Relaxed structures: Sc3InN4

In Sc3InN4, one Sc atom in 12 (site 2 of 3) was replaced by Ti, Mn or Sn. All runs used one cell of 32 atoms, in which the atoms and the lattice relaxed.

Sc3InN4 (Pmmn), relaxed in r2SCAN (our DFT code):
{"group": "Pmmn", "origin": 2, "cell": {"a": 3.217, "b": 4.538, "c": 12.814}, "sites": [["In", "2a", 0.25, 0.25, 0.0653], ["N", "2b", 0.25, 0.75, 0.0657], ["N", "2b", 0.25, 0.75, 0.313], ["N", "2b", 0.25, 0.75, 0.5606], ["N", "2b", 0.25, 0.75, 0.8043], ["Sc", "2a", 0.25, 0.25, 0.3145], ["Sc", "2a", 0.25, 0.25, 0.5617], ["Sc", "2a", 0.25, 0.25, 0.8099]]}

Sc3InN4 (Pmmn), relaxed in SG4 (VASP):
{"group": "Pmmn", "origin": 2, "cell": {"a": 3.202, "b": 4.515, "c": 12.751}, "sites": [["In", "2a", 0.25, 0.25, 0.0656], ["N", "2b", 0.25, 0.75, 0.066], ["N", "2b", 0.25, 0.75, 0.313], ["N", "2b", 0.25, 0.75, 0.5603], ["N", "2b", 0.25, 0.75, 0.8031], ["Sc", "2a", 0.25, 0.25, 0.3148], ["Sc", "2a", 0.25, 0.25, 0.5616], ["Sc", "2a", 0.25, 0.25, 0.8095]]}

Sc3InN4 (Pmmn), relaxed in r2SCAN+rVV10 (our DFT code):
{"group": "Pmmn", "origin": 2, "cell": {"a": 3.21, "b": 4.529, "c": 12.786}, "sites": [["In", "2a", 0.25, 0.25, 0.0653], ["N", "2b", 0.25, 0.75, 0.0657], ["N", "2b", 0.25, 0.75, 0.3129], ["N", "2b", 0.25, 0.75, 0.5606], ["N", "2b", 0.25, 0.75, 0.8043], ["Sc", "2a", 0.25, 0.25, 0.3145], ["Sc", "2a", 0.25, 0.25, 0.5617], ["Sc", "2a", 0.25, 0.25, 0.81]]}

Sc3InN4 (Pmmn), relaxed in HSE06 (our DFT code):
{"group": "Pmmn", "origin": 2, "cell": {"a": 3.208, "b": 4.528, "c": 12.78}, "sites": [["In", "2a", 0.25, 0.25, 0.0652], ["N", "2b", 0.25, 0.75, 0.0658], ["N", "2b", 0.25, 0.75, 0.313], ["N", "2b", 0.25, 0.75, 0.5608], ["N", "2b", 0.25, 0.75, 0.8046], ["Sc", "2a", 0.25, 0.25, 0.3144], ["Sc", "2a", 0.25, 0.25, 0.5618], ["Sc", "2a", 0.25, 0.25, 0.8102]]}

Sc3InN4 (Pmmn), relaxed in HSE12s (our DFT code):
{"group": "Pmmn", "origin": 2, "cell": {"a": 3.201, "b": 4.518, "c": 12.75}, "sites": [["In", "2a", 0.25, 0.25, 0.0651], ["N", "2b", 0.25, 0.75, 0.0656], ["N", "2b", 0.25, 0.75, 0.313], ["N", "2b", 0.25, 0.75, 0.561], ["N", "2b", 0.25, 0.75, 0.8053], ["Sc", "2a", 0.25, 0.25, 0.3143], ["Sc", "2a", 0.25, 0.25, 0.5619], ["Sc", "2a", 0.25, 0.25, 0.8105]]}

Ti substituting for Sc (site 2 of 3) in Sc3InN4 (Pmmn), 1 in 12, relaxed in r2SCAN (our DFT code):
32
Lattice="-3.2018 4.5146 0 -3.2018 -4.5146 0 3.2018 0 12.8045" pbc="T T T"
N -4.803 0.011 0.823
N -1.601 -0.011 0.823
In -1.601 2.257 0.819
In -1.601 -2.257 0.855
N -3.204 -2.257 2.492
Sc -3.202 0 2.454
Sc 0 0 2.454
N -3.199 2.257 2.492
Sc -1.601 -2.257 4.042
N -4.803 0.001 4.004
N -1.601 -0.001 4.004
Sc -1.601 2.257 4.037
N -3.206 -2.257 5.638
Sc -3.202 0 5.624
Sc 0 0 5.624
N -3.198 2.257 5.638
Sc -1.601 -2.257 7.173
N -1.601 0.011 7.199
N 1.601 -0.011 7.199
Sc -1.601 2.257 7.184
Sc -3.202 0 8.776
Sc 0 0 8.776
N -0.065 -2.257 8.867
N 0.065 2.257 8.867
Ti -1.601 -2.257 10.231
N -1.601 -0.085 10.306
N 1.601 0.085 10.306
Sc -1.601 2.257 10.41
N -0.032 -2.257 11.902
N 0.032 2.257 11.902
In -3.202 0 11.975
In 0 0 11.975

Ti substituting for Sc (site 2 of 3) in Sc3InN4 (Pmmn), 1 in 12, relaxed in PBEsol (our DFT code):
32
Lattice="-3.1839 4.488 0 -3.1839 -4.488 0 3.1839 0 12.7363" pbc="T T T"
N -4.776 0.012 0.825
N -1.592 -0.012 0.825
In -1.592 2.244 0.824
In -1.592 -2.244 0.858
Sc -3.184 0 2.45
Sc 0 0 2.45
N -3.186 -2.244 2.496
N -3.181 2.244 2.496
Sc -1.592 -2.244 4.026
N -4.776 0.001 3.984
N -1.592 -0.001 3.984
Sc -1.592 2.244 4.023
N -3.188 -2.244 5.613
Sc -3.184 0 5.596
Sc 0 0 5.596
N -3.18 2.244 5.613
Sc -1.592 -2.244 7.131
Sc -1.592 2.244 7.146
N -1.592 0.011 7.158
N 1.592 -0.011 7.158
Sc -3.184 0 8.722
Sc 0 0 8.722
N -0.063 -2.244 8.815
N 0.063 2.244 8.815
Ti -1.592 -2.244 10.168
N -1.592 -0.085 10.235
N 1.592 0.085 10.235
Sc -1.592 2.244 10.347
N -0.037 -2.244 11.827
N 0.037 2.244 11.827
In -3.184 0 11.907
In 0 0 11.907

Ti substituting for Sc (site 2 of 3) in Sc3InN4 (Pmmn), 1 in 12, relaxed in r2SCAN+rVV10 (our DFT code):
32
Lattice="-3.1946 4.5049 0 -3.1946 -4.5049 0 3.1946 0 12.7739" pbc="T T T"
N -4.792 0.011 0.821
N -1.597 -0.011 0.821
In -1.597 2.252 0.819
In -1.597 -2.252 0.852
Sc -3.195 0 2.446
Sc 0 0 2.446
N -3.197 -2.252 2.484
N -3.192 2.252 2.484
Sc -1.597 -2.252 4.032
N -4.792 0.001 3.994
N -1.597 -0.001 3.994
Sc -1.597 2.252 4.028
N -3.198 -2.252 5.624
Sc -3.195 0 5.609
Sc 0 0 5.609
N -3.191 2.252 5.624
Sc -1.597 -2.252 7.158
N -1.597 0.011 7.183
N 1.597 -0.011 7.183
Sc -1.597 2.252 7.17
N -0.063 -2.252 8.845
Sc -3.195 0 8.754
Sc 0 0 8.754
N 0.063 2.252 8.845
Ti -1.597 -2.252 10.213
N -1.597 -0.084 10.283
N 1.597 0.084 10.283
Sc -1.597 2.252 10.383
N -0.033 -2.252 11.874
In -3.195 0 11.947
In 0 0 11.947
N 0.033 2.252 11.874

Ti substituting for Sc (site 2 of 3) in Sc3InN4 (Pmmn), 1 in 12, relaxed in HSE06 (our DFT code) (doubtful: a missing or small moment may come from starting with too little spin, or none):
32
Lattice="-3.1918 4.5015 0 -3.1918 -4.5015 0 3.1918 0 12.7688" pbc="T T T"
N -4.788 0.012 0.819
N -1.596 -0.012 0.819
In -1.596 2.251 0.816
In -1.596 -2.251 0.855
Sc -3.192 0 2.444
Sc 0 0 2.444
N -3.195 -2.251 2.479
N -3.189 2.251 2.479
Sc -1.596 -2.251 4.032
N -4.788 0.001 3.991
N -1.596 -0.001 3.991
Sc -1.596 2.251 4.026
N -3.196 -2.251 5.621
Sc -3.192 0 5.608
Sc 0 0 5.608
N -3.188 2.251 5.621
Sc -1.596 -2.251 7.155
N -1.596 0.012 7.181
N 1.596 -0.012 7.181
Sc -1.596 2.251 7.163
N -0.07 -2.251 8.849
Sc -3.192 0 8.751
Sc 0 0 8.751
N 0.07 2.251 8.849
Ti -1.596 -2.251 10.206
N -1.596 -0.091 10.281
N 1.596 0.091 10.281
Sc -1.596 2.251 10.383
N -0.034 -2.251 11.863
In -3.192 0 11.943
In 0 0 11.943
N 0.034 2.251 11.863

Mn substituting for Sc (site 2 of 3) in Sc3InN4 (Pmmn), 1 in 12, spin-polarized, relaxed in r2SCAN (our DFT code):
32
Lattice="-3.1943 4.5631 0 -3.1943 -4.5631 0 3.1943 0 12.7251" pbc="T T T"
In -1.597 -2.282 0.844
N -4.791 0.036 0.819
N -1.597 -0.036 0.819
In -1.597 2.282 0.798
Sc -3.194 0 2.419
Sc 0 0 2.419
N -3.2 -2.282 2.47
N -3.188 2.282 2.47
Sc -1.597 -2.282 4.021
N -4.791 0.004 3.98
N -1.597 -0.004 3.98
Sc -1.597 2.282 4.005
N -3.202 -2.282 5.597
Sc -3.194 0 5.601
Sc 0 0 5.601
N -3.187 2.282 5.597
N -1.597 0.009 7.147
N 1.597 -0.009 7.147
Sc -1.597 -2.282 7.196
Sc -1.597 2.282 7.165
N -0.049 -2.282 8.768
Sc -3.194 0 8.773
Sc 0 0 8.773
N 0.049 2.282 8.768
N 1.597 -0.079 10.243
N -1.597 0.079 10.243
Mn -1.597 -2.282 10.26
Sc -1.597 2.282 10.326
N -0.094 -2.282 11.809
N 0.094 2.282 11.809
In -3.194 0 11.866
In 0 0 11.866

Mn substituting for Sc (site 2 of 3) in Sc3InN4 (Pmmn), 1 in 12, spin-polarized, relaxed in PBEsol (our DFT code) (doubtful):
32
Lattice="-3.1769 4.4747 0 -3.1769 -4.4747 0 3.1769 0 12.7059" pbc="T T T"
N -4.765 0.038 0.82
N -1.588 -0.038 0.82
In -1.588 2.237 0.794
In -1.588 -2.237 0.882
Sc -3.177 0 2.448
Sc 0 0 2.448
N -3.188 -2.237 2.477
N -3.166 2.237 2.477
Sc -1.588 -2.237 4.038
N -4.765 0.004 3.98
N -1.588 -0.004 3.98
Sc -1.588 2.237 4.022
N -3.183 -2.237 5.594
Sc -3.177 0 5.6
Sc 0 0 5.6
N -3.171 2.237 5.594
N -1.588 0.005 7.149
N 1.588 -0.005 7.149
Sc -1.588 -2.237 7.17
Sc -1.588 2.237 7.159
Sc -3.177 0 8.728
Sc 0 0 8.728
N -0.045 -2.237 8.776
N 0.045 2.237 8.776
Mn -1.588 -2.237 10.146
N -1.588 -0.1 10.223
N 1.588 0.1 10.223
Sc -1.588 2.237 10.306
N -0.105 -2.237 11.73
N 0.105 2.237 11.73
In -3.177 0 11.863
In 0 0 11.863

Mn substituting for Sc (site 2 of 3) in Sc3InN4 (Pmmn), 1 in 12, spin-polarized, relaxed in r2SCAN+rVV10 (our DFT code):
32
Lattice="-3.1881 4.5509 0 -3.1881 -4.5509 0 3.1881 0 12.7003" pbc="T T T"
In -1.594 -2.275 0.842
N -4.782 0.035 0.818
N -1.594 -0.035 0.818
In -1.594 2.275 0.797
Sc -3.188 0 2.413
Sc 0 0 2.413
N -3.194 -2.275 2.466
N -3.182 2.275 2.466
Sc -1.594 -2.275 4.013
N -4.782 0.004 3.972
N -1.594 -0.004 3.972
Sc -1.594 2.275 3.998
N -3.195 -2.275 5.586
Sc -3.188 0 5.589
Sc 0 0 5.589
N -3.181 2.275 5.586
N -1.594 0.008 7.134
N 1.594 -0.008 7.134
Sc -1.594 -2.275 7.181
Sc -1.594 2.275 7.153
N -0.047 -2.275 8.75
Sc -3.188 0 8.755
Sc 0 0 8.755
N 0.047 2.275 8.75
Mn -1.594 -2.275 10.241
N 1.594 -0.079 10.224
N -1.594 0.079 10.224
Sc -1.594 2.275 10.306
N -0.095 -2.275 11.785
In -3.188 0 11.844
In 0 0 11.844
N 0.095 2.275 11.785

Mn substituting for Sc (site 2 of 3) in Sc3InN4 (Pmmn), 1 in 12, spin-polarized, relaxed in HSE06 (our DFT code):
32
Lattice="-3.1858 4.5539 0 -3.1858 -4.5539 0 3.1858 0 12.6933" pbc="T T T"
In -1.593 -2.277 0.845
N -4.779 0.037 0.819
N -1.593 -0.037 0.819
In -1.593 2.277 0.795
Sc -3.186 0 2.409
Sc 0 0 2.409
N -3.193 -2.277 2.462
N -3.179 2.277 2.462
Sc -1.593 -2.277 4.01
N -4.779 0.004 3.971
N -1.593 -0.004 3.971
Sc -1.593 2.277 3.994
N -3.193 -2.277 5.581
Sc -3.186 0 5.584
Sc 0 0 5.584
N -3.178 2.277 5.581
N -1.593 0.01 7.131
N 1.593 -0.01 7.131
Sc -1.593 2.277 7.145
Sc -1.593 -2.277 7.179
N -0.049 -2.277 8.746
Sc -3.186 0 8.75
Sc 0 0 8.75
N 0.049 2.277 8.746
Mn -1.593 -2.277 10.247
N 1.593 -0.084 10.221
N -1.593 0.084 10.221
Sc -1.593 2.277 10.299
N -0.093 -2.277 11.78
In -3.186 0 11.836
In 0 0 11.836
N 0.093 2.277 11.78

Mn substituting for Sc (site 2 of 3) in Sc3InN4 (Pmmn), 1 in 12, spin-polarized, relaxed in HSE12s (our DFT code):
32
Lattice="-3.1789 4.5423 0 -3.1789 -4.5423 0 3.1789 0 12.6684" pbc="T T T"
In -1.589 -2.271 0.843
N -4.768 0.034 0.817
N -1.589 -0.034 0.817
In -1.589 2.271 0.792
Sc -3.179 0 2.399
Sc 0 0 2.399
N -3.185 -2.271 2.452
N -3.173 2.271 2.452
Sc -1.589 -2.271 4
N -4.768 0.004 3.964
N -1.589 -0.004 3.964
Sc -1.589 2.271 3.984
N -3.186 -2.271 5.568
Sc -3.179 0 5.57
Sc 0 0 5.57
N -3.172 2.271 5.568
N -1.589 0.01 7.119
N 1.589 -0.01 7.119
Sc -1.589 2.271 7.13
Sc -1.589 -2.271 7.163
N -0.044 -2.271 8.726
Sc -3.179 0 8.731
Sc 0 0 8.731
N 0.044 2.271 8.726
Mn -1.589 -2.271 10.237
N 1.589 -0.083 10.208
N -1.589 0.083 10.208
Sc -1.589 2.271 10.279
N -0.087 -2.271 11.764
In -3.179 0 11.814
In 0 0 11.814
N 0.087 2.271 11.764

Sn substituting for Sc (site 2 of 3) in Sc3InN4 (Pmmn), 1 in 12, relaxed in r2SCAN (our DFT code):
32
Lattice="-3.2158 4.5333 0 -3.2158 -4.5333 0 3.2158 0 12.8729" pbc="T T T"
N -4.824 0.019 0.832
N -1.608 -0.019 0.832
In -1.608 -2.267 0.902
In -1.608 2.267 0.871
N -3.22 -2.267 2.505
Sc -3.216 0 2.487
Sc 0 0 2.487
N -3.211 2.267 2.505
N -4.824 0.002 4.02
N -1.608 -0.002 4.02
Sc -1.608 -2.267 4.067
Sc -1.608 2.267 4.065
Sc -3.216 0 5.639
Sc 0 0 5.639
N -3.217 -2.267 5.654
N -3.215 2.267 5.654
Sc -1.608 -2.267 7.181
N -1.608 -0.002 7.236
N 1.608 0.002 7.236
Sc -1.608 2.267 7.194
Sc -3.216 0 8.775
Sc 0 0 8.775
N 0.008 -2.267 8.855
N -0.008 2.267 8.855
Sn -1.608 -2.267 10.385
N -1.608 -0.016 10.383
N 1.608 0.016 10.383
Sc -1.608 2.267 10.405
N -0.041 -2.267 11.99
N 0.041 2.267 11.99
In -3.216 0 12.071
In 0 0 12.071

Sn substituting for Sc (site 2 of 3) in Sc3InN4 (Pmmn), 1 in 12, relaxed in PBEsol (our DFT code):
32
Lattice="-3.1994 4.5089 0 -3.1994 -4.5089 0 3.1994 0 12.8118" pbc="T T T"
N -4.799 0.018 0.839
N -1.6 -0.018 0.839
In -1.6 -2.254 0.909
In -1.6 2.254 0.875
N -3.204 -2.254 2.512
Sc -3.199 0 2.482
Sc 0 0 2.482
N -3.195 2.254 2.512
N -4.799 0.002 4.005
N -1.6 -0.002 4.005
Sc -1.6 -2.254 4.052
Sc -1.6 2.254 4.052
N -3.2 -2.254 5.628
Sc -3.199 0 5.612
Sc 0 0 5.612
N -3.199 2.254 5.628
Sc -1.6 -2.254 7.144
N -1.6 -0.004 7.197
N 1.6 0.004 7.197
Sc -1.6 2.254 7.159
Sc -3.199 0 8.725
Sc 0 0 8.725
N 0.016 -2.254 8.798
N -0.016 2.254 8.798
Sn -1.6 -2.254 10.325
N -1.6 -0.004 10.32
N 1.6 0.004 10.32
Sc -1.6 2.254 10.348
N -0.038 -2.254 11.933
N 0.038 2.254 11.933
In -3.199 0 12.013
In 0 0 12.013

Sn substituting for Sc (site 2 of 3) in Sc3InN4 (Pmmn), 1 in 12, relaxed in SG4 (VASP):
32
Lattice="-3.2004 4.5111 0 -3.2004 -4.5111 0 3.2004 0 12.8162" pbc="T T T"
N -4.801 0.018 0.836
N -1.6 -0.018 0.836
In -1.6 -2.256 0.904
In -1.6 2.256 0.873
N -3.205 -2.256 2.509
Sc -3.2 0 2.48
Sc 0 0 2.48
N -3.196 2.256 2.509
N -4.801 0.002 4.005
N -1.6 -0.002 4.005
Sc -1.6 -2.256 4.052
Sc -1.6 2.256 4.051
N -3.201 -2.256 5.63
Sc -3.2 0 5.614
Sc 0 0 5.614
N -3.2 2.256 5.63
Sc -1.6 -2.256 7.148
N -1.6 -0.003 7.2
N 1.6 0.003 7.2
Sc -1.6 2.256 7.162
Sc -3.2 0 8.73
Sc 0 0 8.73
N 0.015 -2.256 8.805
N -0.015 2.256 8.805
Sn -1.6 -2.256 10.332
N -1.6 -0.007 10.327
N 1.6 0.007 10.327
Sc -1.6 2.256 10.353
N -0.038 -2.256 11.939
N 0.038 2.256 11.939
In -3.2 0 12.017
In 0 0 12.017

Sn substituting for Sc (site 2 of 3) in Sc3InN4 (Pmmn), 1 in 12, relaxed in r2SCAN+rVV10 (our DFT code):
32
Lattice="-3.2084 4.5238 0 -3.2084 -4.5238 0 3.2084 0 12.8417" pbc="T T T"
N -4.813 0.018 0.83
N -1.604 -0.018 0.83
In -1.604 -2.262 0.898
In -1.604 2.262 0.87
N -3.213 -2.262 2.498
Sc -3.208 0 2.478
Sc 0 0 2.478
N -3.204 2.262 2.498
N -4.813 0.001 4.01
N -1.604 -0.001 4.01
Sc -1.604 -2.262 4.056
Sc -1.604 2.262 4.055
N -3.21 -2.262 5.64
Sc -3.208 0 5.625
Sc 0 0 5.625
N -3.207 2.262 5.64
Sc -1.604 -2.262 7.164
N -1.604 -0.002 7.219
N 1.604 0.002 7.219
Sc -1.604 2.262 7.178
N 0.009 -2.262 8.834
Sc -3.208 0 8.754
Sc 0 0 8.754
N -0.009 2.262 8.834
Sn -1.604 -2.262 10.36
N -1.604 -0.016 10.359
N 1.604 0.016 10.359
Sc -1.604 2.262 10.382
N -0.04 -2.262 11.963
In -3.208 0 12.042
In 0 0 12.042
N 0.04 2.262 11.963

Sn substituting for Sc (site 2 of 3) in Sc3InN4 (Pmmn), 1 in 12, relaxed in HSE06 (our DFT code):
32
Lattice="-3.2062 4.5226 0 -3.2062 -4.5226 0 3.2062 0 12.8271" pbc="T T T"
N -4.809 0.02 0.827
N -1.603 -0.02 0.827
In -1.603 -2.261 0.899
In -1.603 2.261 0.866
N -3.211 -2.261 2.485
Sc -3.206 0 2.478
Sc 0 0 2.478
N -3.202 2.261 2.485
N -4.809 0.002 4.004
N -1.603 -0.002 4.004
Sc -1.603 2.261 4.049
Sc -1.603 -2.261 4.052
N -3.207 -2.261 5.629
Sc -3.206 0 5.623
Sc 0 0 5.623
N -3.205 2.261 5.629
Sc -1.603 -2.261 7.158
N -1.603 -0.001 7.211
N 1.603 0.001 7.211
Sc -1.603 2.261 7.169
Sc -3.206 0 8.746
Sc 0 0 8.746
N 0.007 -2.261 8.832
N -0.007 2.261 8.832
N -1.603 -0.02 10.348
N 1.603 0.02 10.348
Sn -1.603 -2.261 10.353
Sc -1.603 2.261 10.374
N -0.042 -2.261 11.946
N 0.042 2.261 11.946
In -3.206 0 12.028
In 0 0 12.028
